Relaxed structures: W2MoCrN4

Biaxial strain was applied to W2MoCrN4 in the (100) plane. Positive strain is tensile. Indices refer to the conventional cell of the ordered crystal (Cm). The atoms and the rest of the lattice relaxed, so that the only stress is the imposed one.

W2MoCrN4 (Cm), unstable to distortion according to a learned potential, relaxed in PBE (VASP) (doubtful):
{"group": "Cm", "cell": {"a": 12.238, "b": 2.831, "c": 4.91, "beta": 113.49}, "sites": [["Cr", "2a", 0.0011, 0.5, 0.5209], ["Mo", "2a", 0.2461, 0.5, 0.7408], ["N", "2a", 0.1167, 0, 0.4495], ["N", "2a", 0.1243, 0.5, 0.9582], ["N", "2a", 0.3795, 0.5, 0.5405], ["N", "2a", 0.3797, 0, 0.0515], ["W", "2a", 0.2534, 0, 0.2507], ["W", "2a", 0.4991, 0.5, 0.9878]]}

W2MoCrN4 (Cm), -1.5% biaxial strain in the (100) plane, relaxed in PBE (VASP) (doubtful):
{"group": "Cm", "cell": {"a": 12.309, "b": 2.789, "c": 4.836, "beta": 113.09}, "sites": [["Cr", "2a", 0.4996, 0, 0.491], ["Mo", "2a", 0.2533, 0, 0.2536], ["N", "2a", 0.1181, 0, 0.7812], ["N", "2a", 0.1229, 0.5, 0.2955], ["N", "2a", 0.378, 0, 0.7102], ["N", "2a", 0.3805, 0.5, 0.2147], ["W", "2a", 0.0008, 0, 0.005], ["W", "2a", 0.247, 0.5, 0.7488]]}

W2MoCrN4 (Cm), -0.75% biaxial strain in the (100) plane, relaxed in PBE (VASP) (doubtful):
{"group": "Cm", "cell": {"a": 12.27, "b": 2.81, "c": 4.873, "beta": 113.27}, "sites": [["Cr", "2a", 0.001, 0.5, 0.5177], ["Mo", "2a", 0.2463, 0.5, 0.7417], ["N", "2a", 0.117, 0, 0.4503], ["N", "2a", 0.1241, 0.5, 0.9574], ["N", "2a", 0.3794, 0, 0.0516], ["N", "2a", 0.3797, 0.5, 0.5409], ["W", "2a", 0.2532, 0, 0.2507], ["W", "2a", 0.4992, 0.5, 0.9898]]}

W2MoCrN4 (Cm), +0.75% biaxial strain in the (100) plane, relaxed in PBE (VASP) (doubtful):
{"group": "Cm", "cell": {"a": 12.206, "b": 2.852, "c": 4.946, "beta": 113.71}, "sites": [["Cr", "2a", 0.0012, 0.5, 0.5236], ["Mo", "2a", 0.2459, 0.5, 0.7399], ["N", "2a", 0.1164, 0, 0.4488], ["N", "2a", 0.1245, 0.5, 0.959], ["N", "2a", 0.3794, 0.5, 0.5402], ["N", "2a", 0.3799, 0, 0.0515], ["W", "2a", 0.2536, 0, 0.2508], ["W", "2a", 0.4991, 0.5, 0.9861]]}

W2MoCrN4 (Cm), +1.5% biaxial strain in the (100) plane, relaxed in PBE (VASP) (doubtful):
{"group": "Cm", "cell": {"a": 12.173, "b": 2.874, "c": 4.983, "beta": 113.92}, "sites": [["Cr", "2a", 0.0013, 0.5, 0.526], ["Mo", "2a", 0.2457, 0.5, 0.7386], ["N", "2a", 0.1162, 0, 0.4482], ["N", "2a", 0.1248, 0.5, 0.9598], ["N", "2a", 0.3794, 0.5, 0.54], ["N", "2a", 0.38, 0, 0.0513], ["W", "2a", 0.2537, 0, 0.2515], ["W", "2a", 0.499, 0.5, 0.9847]]}

W2MoCrN4 (Cm), +1.5% biaxial strain in the (100) plane, other dimensions held, relaxed in PBE (VASP) (doubtful):
{"group": "Cm", "cell": {"a": 12.267, "b": 2.874, "c": 4.983, "beta": 113.81}, "sites": [["Cr", "2a", 0.0012, 0.5, 0.5263], ["Mo", "2a", 0.2457, 0.5, 0.7393], ["N", "2a", 0.1165, 0, 0.4484], ["N", "2a", 0.1245, 0.5, 0.9596], ["N", "2a", 0.3791, 0.5, 0.5402], ["N", "2a", 0.3802, 0, 0.0512], ["W", "2a", 0.2537, 0, 0.2502], ["W", "2a", 0.499, 0.5, 0.9848]]}
